Monoclinic ZrTi3Si4O16 from first principles

ZrTi3Si4O16 was modelled from ZrSiO4 (I41/a) by replacing 75% of the Zr by Ti in an ordered pattern.

We optimised the atoms and lattice with plane-wave r2SCAN in VASP, keeping the symmetry. We then ran the hybrid HSE06 (VASP) on the result. For comparison we relaxed it with PBEsol (Quantum ESPRESSO).

Computing times, on virtual CPUs of a shared Intel Xeon server
Method | k-points | One run
r2SCAN (VASP) | 4×4×3 | not given
r2SCAN (GPAW) | 4×4×3 | 23 min on 8 CPUs
PBEsol (Quantum ESPRESSO) | 4×4×3 | not given
LAK (VASP) | 4×4×3 | not given
TASK (VASP) | 4×4×3 | not given
HSE06 (VASP) | 2×2×2 | not given
One run is the wall time to compute the 24-atom cell from scratch, at fixed geometry with those k-points, plus any analysis of its bands, orbitals and charges, which differs between methods.

Monoclinic, C2 (No. 5), with a = 6.521 Å, b = 10.302 Å, c = 6.523 Å, β = 90.0°
O 4c (0.290, 0.4171, 0.547), 4c (0.280, 0.9263, 0.048), 4c (0.468, 0.3250, 0.199), 4c (0.028, 0.3254, 0.291), 4c (0.291, 0.1742, 0.469), 4c (0.199, 0.1753, 0.029), 4c (0.047, 0.5826, 0.211), 4c (0.047, 0.0740, 0.720)
Si 4c (0.248, 0.2499, 0.248), 2b (0, 0.9987, 1/2), 2a (0, 0.5012, 0)
Ti 4c (0.246, 0.7502, 0.247), 2a (0, 0.0012, 0)
Zr 2b (0, 0.4993, 1/2)

Property | Method and value
Band gap (eV) | r2SCAN gives 2.83, HSE06 gives 4.07, PBEsol gives 2.50
Formation energy (eV/atom) | r2SCAN gives −3.118, PBEsol gives −2.942
Volume per atom (Å³) | r2SCAN gives 9.13, PBEsol gives 9.05
Harmonic-mean hole mass (m_e) | r2SCAN gives 1.55

In r2SCAN the gap is indirect; the valence edge is mainly O p; the conduction edge is mainly Ti d. The force field rigid-ion Morse disagrees on the volume per atom, giving 10.38 Å³.

At 0 K, the machine-learned potential MACE-MPA-0+D3(BJ) finds no imaginary vibration at the zone centre. Its r2SCAN energy of mixing from ZrSiO4 and TiSiO4 in the I41/a structure is +13 meV/atom.